Mg2Hg2S3Te (R3m)

This crystal was built from Pb2Cd2S3Te (R3m; itself made from CdS by substitution) by replacing Cd by Hg, then replacing Pb by Mg.

VASP relaxed the cell in r2SCAN, with PBE PAW potentials (Mg, S, Te, Hg), a 450 eV cutoff, Gaussian smearing of 0.02 eV. That geometry also served for the hybrid HSE06 (VASP). A copy was also relaxed with PBEsol (VASP) and the machine-learned potential PET-MAD-S 1.6.

Computing times, on virtual CPUs of a shared Intel Xeon server
Method | k-points | One run
r2SCAN (VASP) | 8×8×8 | 3.6 min on 6 CPUs
PBEsol (VASP) | 8×8×8 | 3.6 min on 1 CPU
r2SCAN-L (VASP) | 8×8×8 | 22 min on 2 CPUs
HSE06 (VASP) | 4×4×4 | 3.7 min on 16 CPUs
PET-MAD-S 1.6 | n/a | under 1 s on 1 CPU
One run is the wall time to compute the 8-atom cell from scratch, at fixed geometry with those k-points, plus any analysis of its bands, orbitals and charges, which differs between methods.

Spin-orbit coupling is left out of the properties listed below, though the crystal holds Hg and Te. The formation energy's elemental references include the S8 molecule.

The crystal is trigonal (R3m). Its primitive cell in POSCAR format:
Mg2Hg2S3Te
1.0
2.1192 3.6705 0
-2.1192 3.6705 0
0 -2.447 13.8325
S Hg Te Mg
3 2 1 2
Direct
0.938 0.938 0.8141
0.4356 0.4356 0.3069
0.6872 0.6872 0.0617
0.0003 0.0003 0.0008
0.7492 0.7492 0.2475
0.189 0.189 0.567
0.2562 0.2562 0.7687
0.4945 0.4945 0.4834

Hg has 4 S at 2.57 to 2.59 Å.

At 0 K, PET-MAD-S 1.6 finds no imaginary vibration in a supercell of 32 atoms.

Property | Method and value
Band gap (eV) | r2SCAN gives 0.14, HSE06 gives 0.64, PBEsol gives 0.00
Formation energy (eV/atom) | r2SCAN gives −0.738, PBEsol gives −0.614, PET-MAD-S 1.6 gives −0.772
Volume per atom (Å³) | r2SCAN gives 26.90, PBEsol gives 26.45, PET-MAD-S 1.6 gives 26.90
Bulk modulus (GPa) | PET-MAD-S 1.6 gives 49

The r2SCAN gap is so narrow that the bands may be crossed or inverted.